TaTi5Co2 (P-4m2)

This crystal was modelled from V3Fe (Pm-3n) by replacing V by Ta, then replacing 83.3% of the Ta by Ti in an ordered pattern, then replacing Fe by Co.

The geometry is from PBEsol (our DFT code, 420 eV cutoff) under symmetry constraints. Values from the hybrid HSE06 (our DFT code), the machine-learned potential PET-OMat-S and r2SCAN (our DFT code) follow a separate relaxation.

Computing times, on virtual CPUs of a shared AMD EPYC server
Method | k-points | One run
PBEsol (our DFT code) | 9×9×8 | 66 s on 1 CPU
r2SCAN-L (VASP) | 9×9×8 | not given
r2SCAN (our DFT code) | 9×9×8 | 64 s on 1 CPU
HSE06 (our DFT code) | 7×7×7 | 88 s on 6 CPUs
PET-OMat-S | n/a | under 1 s on 1 CPU
One run is the wall time to compute the 8-atom cell from scratch, at fixed geometry with those k-points, plus any analysis of its bands, orbitals and charges, which differs between methods.

The properties listed below are for a state with no moment on Co. HSE06 tends to make a metal's bands too wide and its moments too large, so a GGA is often nearer to measurement. The density of states is a broadened average over interpolated bands, and can be 20% or more from the value at the Fermi level itself.

The crystal is tetragonal (P-4m2). Its primitive cell in POSCAR format:
TaTi5Co2
1.0
4.8409 0 0
0 4.8409 0
0 0 4.9524
Ti Ta Co
5 1 2
Direct
0.2502 0 0.5015
0.7498 0 0.5015
0.5 0.7502 0.9985
0.5 0.2498 0.9985
0 0.5 0.75
0 0.5 0.25
0 0 0.0065
0.5 0.5 0.4935

Formation energy (eV/atom): PBEsol gives −0.165, HSE06 gives 0.102, PET-OMat-S gives −0.145, r2SCAN gives −0.068
Volume per atom (Å³): PBEsol gives 14.51, HSE06 gives 14.85, PET-OMat-S gives 15.05, r2SCAN gives 14.87
Density of states at E_F (states/eV per atom): PBEsol gives 1.36, HSE06 gives 0.80, r2SCAN gives 1.31
Highest phonon at Γ (cm⁻¹): PBEsol gives 322, HSE06 gives 351, PET-OMat-S gives 315, r2SCAN gives 320

It has no band gap in PBEsol. It has none in HSE06 either. The force field EAM disagrees on the volume per atom, giving 16.30 Å³.

At 0 K, PBEsol finds it unstable against strain.